Cs2Ca2BrCl5 (I4/mmm)

Cs2Ca2BrCl5 was modelled from CsPbBr3 (Pm-3m) by replacing Pb by Ca, then replacing 83.3% of the Br by Cl in an ordered pattern.

Structure relaxed by PBE in the program VASP. Also run on that structure: r2SCAN (Quantum ESPRESSO). Relaxed separately: the machine-learned potential PET-OMat-S+D3(BJ).

Computing times, on virtual CPUs of a shared server
Method | k-points | One run
PBE (VASP) | 4×4×4 | not given
r2SCAN (Quantum ESPRESSO) | 4×4×4 | 8.6 min on 2 CPUs
PET-OMat-S+D3(BJ) | n/a | under 1 s on 1 CPU
One run is the wall time to compute the 10-atom cell from scratch, at fixed geometry with those k-points, plus any analysis of its bands, orbitals and charges, which differs between methods.

The formation energy's elemental references include the Br2 molecule.

The crystal is tetragonal (I4/mmm). Its primitive cell in JSON:
{"lattice_angstrom": [[-6.4053, 4.5292, 0.1232], [-6.4053, -2.1579, 3.984], [-0.1006, 6.7582, 3.984]], "species": ["Cl", "Cl", "Cl", "Cl", "Cl", "Br", "Cs", "Cs", "Ca", "Ca"], "fractional": [[0.5, 0.0, 0.5], [0.0, 0.5, 0.0], [0.0, 0.0, 0.5], [0.5, 0.0, 0.0], [0.5, 0.5, 0.5], [0.5, 0.5, 0.0], [0.0, 0.0, 0.0], [0.0, 0.5, 0.5], [0.5, 0.7567, 0.2567], [0.5, 0.2433, 0.7433]]}

At 0 K, PBE finds it unstable, with imaginary vibration at the zone centre (down to 29i cm⁻¹).

Band gap (eV): PBE gives 4.97, r2SCAN gives 5.56
Formation energy (eV/atom): PBE gives −2.273, PET-OMat-S+D3(BJ) gives −2.534
Volume per atom (Å³): PBE gives 33.59, PET-OMat-S+D3(BJ) gives 32.31
Bulk modulus (GPa): PBE gives 23, PET-OMat-S+D3(BJ) gives 25
Harmonic-mean electron mass (m_e): PBE gives 0.389

In PBE the gap is direct in this ordered cell; the valence edge is mainly Br p and Cl p; the conduction edge is mainly Cl s and Cs s.